Relaxed structures: Cu3TaSe4

In Cu3TaSe4, one Se atom in 16 was replaced by S, Sb or Te. All runs used one cell of 32 atoms, in which the atoms and the lattice relaxed.

Cu3TaSe4 (P-43m), relaxed in PBEsol:
{"group": "P-43m", "cell": {"a": 5.594}, "sites": [["Cu", "3d", 0, 0, 0.5], ["Se", "4e", 0.2521, 0.2521, 0.7479], ["Ta", "1a", 0, 0, 0]]}

S substituting for Se in Cu3TaSe4 (P-43m), 1 in 16, relaxed in PBEsol:
{"group": "R3m", "cell": {"a": 15.76, "c": 9.714}, "sites": [["Cu", "9b", 0.0813, 0.1626, 0.1697], ["Cu", "9b", 0.1671, 0.0836, 0.8332], ["Cu", "18c", 0.083, 0.4155, 0.1666], ["S", "3a", 0, 0, 0.236], ["Se", "9b", 0.0005, 0.5003, 0.2518], ["Se", "9b", 0.0845, 0.1691, 0.917], ["Se", "9b", 0.1658, 0.0829, 0.5834], ["Se", "18c", 0.0858, 0.4165, 0.9166], ["Ta", "3a", 0, 0, 0.9984], ["Ta", "9b", 0.0012, 0.5006, 0.0003]]}

Sb substituting for Se in Cu3TaSe4 (P-43m), 1 in 16, relaxed in PBEsol:
{"group": "R3m", "cell": {"a": 15.87, "c": 9.701}, "sites": [["Cu", "9b", 0.0844, 0.1689, 0.1637], ["Cu", "9b", 0.1662, 0.0831, 0.8325], ["Cu", "18c", 0.0005, 0.2497, 0.5], ["Sb", "3a", 0, 0, 0.2776], ["Se", "9b", 0.0839, 0.1677, 0.9132], ["Se", "9b", 0.165, 0.0825, 0.582], ["Se", "9b", 0.167, 0.3339, 0.5849], ["Se", "18c", 0.0828, 0.4161, 0.9156], ["Ta", "3a", 0, 0, 0.9996], ["Ta", "9b", 0.1672, 0.3344, 0.3333]]}

Te substituting for Se in Cu3TaSe4 (P-43m), 1 in 16, relaxed in PBEsol:
{"group": "R3m", "cell": {"a": 15.911, "c": 9.674}, "sites": [["Cu", "9b", 0.0848, 0.1696, 0.1641], ["Cu", "9b", 0.1666, 0.0833, 0.8337], ["Cu", "18c", 0.0008, 0.2496, 0.4997], ["Se", "9b", 0.0835, 0.167, 0.9145], ["Se", "9b", 0.1651, 0.0826, 0.5823], ["Se", "9b", 0.1668, 0.3336, 0.5852], ["Se", "18c", 0.0003, 0.2514, 0.2484], ["Ta", "3a", 0, 0, 0.9998], ["Ta", "9b", 0.1672, 0.3345, 0.3328], ["Te", "3a", 0, 0, 0.2737]]}
